Relaxed structures: Sr3TiMoO7

In Sr3TiMoO7, every Ti atom was replaced by V, Zr or Hf. Each began in the structure of Sr3TiMoO7, and the atoms and the lattice relaxed within its symmetry.

Sr3ZrMoO7 (I4mm), held on the lattice of Sr3TiMoO7, relaxed in PBE (VASP):
{"group": "I4mm", "cell": {"a": 3.941, "c": 20.808}, "sites": [["Mo", "2a", 0, 0, 0.9013], ["O", "2a", 0, 0, 0.2005], ["O", "2a", 0, 0, 0.8022], ["O", "2a", 0, 0, 0.9981], ["O", "4b", 0, 0.5, 0.0956], ["O", "4b", 0, 0.5, 0.4019], ["Sr", "2a", 0, 0, 0.315], ["Sr", "2a", 0, 0, 0.4988], ["Sr", "2a", 0, 0, 0.6895], ["Zr", "2a", 0, 0, 0.0996]]}
